Computed properties of Hf6In5Sb (Cmmm)

The starting structure is a calculated one from the Alexandria database (agm003678048).

How was it computed?
Structure relaxed by r2SCAN in our DFT code. Also run on that structure: the hybrid HSE06 (our DFT code). Relaxed separately: PBEsol (our DFT code) and the machine-learned potential PET-OMat-S.

Computing times, on virtual CPUs of a shared AMD EPYC server
Method | k-points | One run
r2SCAN (our DFT code) | 8×8×4 | 92 s on 2 CPUs
r2SCAN (VASP) | 8×8×4 | not given
PBEsol (our DFT code) | 8×8×4 | 1.8 min on 1 CPU
mBEEF (VASP) | 8×8×4 | not given
r2SCAN+SOC (our DFT code) | 8×8×4 | 58 s on 8 CPUs
HSE06 (our DFT code) | 8×8×4 | 58 s on 16 CPUs
PET-OMat-S | n/a | under 1 s on 1 CPU
One run is the wall time to compute the 12-atom cell from scratch, at fixed geometry with those k-points, plus any analysis of its bands, orbitals and charges, which differs between methods.

HSE06 tends to make a metal's bands too wide and its moments too large, so a GGA is often nearer to measurement. The density of states is a broadened average over interpolated bands, and can be 20% or more from the value at the Fermi level itself.

Where are the atoms?
The crystal is orthorhombic (Cmmm). Its primitive cell in POSCAR format:
Hf6In5Sb
1.0
2.1979 -6.6941 0
2.1979 6.6941 0
0 0 8.7492
In Sb Hf
5 1 6
Direct
0.5 0.5 0
0.8344 0.1656 0
0.1656 0.8344 0
0.8263 0.1737 0.5
0.1737 0.8263 0.5
0.5 0.5 0.5
0 0 0.2576
0 0 0.7424
0.6659 0.3341 0.2491
0.3341 0.6659 0.7509
0.3341 0.6659 0.2491
0.6659 0.3341 0.7509

What does the calculation predict?
Property | r2SCAN | HSE06 | PBEsol | PET-OMat-S
Formation energy (eV/atom) | −0.247 | n/a | −0.232 | −0.166
Volume per atom (Å³) | 21.45 | n/a | 20.94 | 21.82
Bulk modulus (GPa) | n/a | n/a | 107 | 96
Density of states within 0.4 eV of E_F (states/eV per atom) | 0.56 | 0.47 | 0.63 | n/a
Shear modulus (GPa) | n/a | n/a | 44 | 39
Debye temperature from elasticity (K) | n/a | n/a | 236 | 223

It has no band gap in r2SCAN, and the states at the Fermi level are mainly Hf d. It has none in HSE06 either.

What is known of its stability?
At 0 K, PBEsol finds no imaginary vibration at the zone centre.